Magnetic moments of Li2Mn3O6 (P-1)

The starting structure is Materials Project mp-762412.

Method
VASP relaxed the atoms and the lattice in PBE+U, with PBE PAW potentials (Li_sv, O, Mn_pv), a 520 eV cutoff, Gaussian smearing of 0.05 eV, U = 3.9 eV on Mn d and 5×4×3 k-points along the computed cell's own vectors. r2SCAN was run once at that geometry, with no U, from the same starting spins. The spins are collinear and spin–orbit coupling is left out, so no moment has an orbital part. An atom's moment is the part within a sphere round it, so the atoms' moments needn't add up to the cell's. In a test, such moments on V to Ni lay typically 0.2 to 0.4 μB from measured ordered moments. In a test, a search of spin orders like the one below ended with antiparallel spins for three in four known antiferromagnets, and with parallel ones for seven in eight ferromagnets.

Computing times, on virtual CPUs of a shared Intel Xeon server
Method | k-points | Work | Runs | Total CPU time
PBE+U (VASP) | 5×4×3 | 1 cell of 22 atoms, relaxed | 11 | 2 h
r2SCAN (VASP) | 5×4×3 | 1 cell of 22 atoms, fixed geometry | 1 | 42 min
A total includes any relaxation, mostly from another method's geometry, and further runs for band edges, spin states, other properties or references, whose cells and meshes can differ.

The relaxed crystal lies within 0.1 Å of the higher symmetry C2/m. In a test of crystals so near a higher symmetry, about one in twenty had stopped over 1 meV per atom short of its minimum. The PBE+U formation energy is against the pure elements, each relaxed by the same method but with no U on Mn. It includes the fitted corrections of Wang et al. (2021) that the Materials Project uses: −0.687 eV for each O and −1.668 eV for each Mn. In a test on known compounds, such values lay typically 0.05 eV per atom from measured enthalpies, and over 0.18 in one case of ten. It doesn't show whether the crystal is stable against other compounds.

Results
Net spin moment of the 22-atom cell: PBE+U gives 0.00 μB, r2SCAN gives 0.00 μB
Formation energy: PBE+U gives −2.082 eV/atom
Volume: PBE+U gives 10.27 Å³ per atom

In PBE+U the state given has antiparallel spins that cancel, and a gap at the computed k-points. Its spins started with sizes of 5 μB on Mn. The cell was doubled to hold this order. The crystal was first relaxed from a start with parallel spins, and two other patterns of signs were then tried at that geometry. The lower lay 12 meV per atom of Mn below the first state, so it was relaxed in its turn and is the one given. The first had parallel spins, with a net moment of 22.00 μB for this cell. An order that wasn't tried may lie lower. The relaxation kept the symmetry of the atoms and their starting spins. Any distortions of under 0.02 Å were then averaged out. The crystal started in the space group C2/m and ended in P-1. That change may belong to this one state at 0 K, and need not be seen in a sample.

Structure
The crystal is triclinic (P-1). Its 22-atom cell in POSCAR format:
Li2Mn3O6
1.0
-2.6789 4.289 -0.0078
-3.4046 -0.015 -4.9087
-4.6705 -4.298 4.8591
Li O Mn
4 12 6
Direct
0.74 0.5863 0.0865
0.26 0.4137 0.9135
0.24 0.0863 0.5865
0.76 0.9137 0.4135
0.9711 0.773 0.9716
0.0289 0.227 0.0284
0.9886 0.55 0.3242
0.0114 0.45 0.6758
0.4934 0.3818 0.1569
0.5066 0.6182 0.8431
0.4711 0.273 0.4716
0.5289 0.727 0.5284
0.4886 0.05 0.8242
0.5114 0.95 0.1758
0.9934 0.8818 0.6569
0.0066 0.1182 0.3431
0.75 0.75 0.75
0.252 0.582 0.5837
0.248 0.918 0.9163
0.25 0.25 0.25
0.752 0.082 0.0837
0.748 0.418 0.4163

Spin moments in μB, in the same order of atoms:
PBE+U: 0.00 0.00 0.00 0.00 −0.04 0.04 −0.05 0.05 0.03 −0.03 0.04 −0.04 0.05 −0.05 −0.03 0.03 3.07 −3.83 −3.83 −3.07 3.83 3.83
r2SCAN: 0.00 0.00 0.00 0.00 −0.01 0.01 −0.07 0.07 0.03 −0.03 0.01 −0.01 0.07 −0.07 −0.03 0.03 2.83 −3.69 −3.69 −2.83 3.69 3.69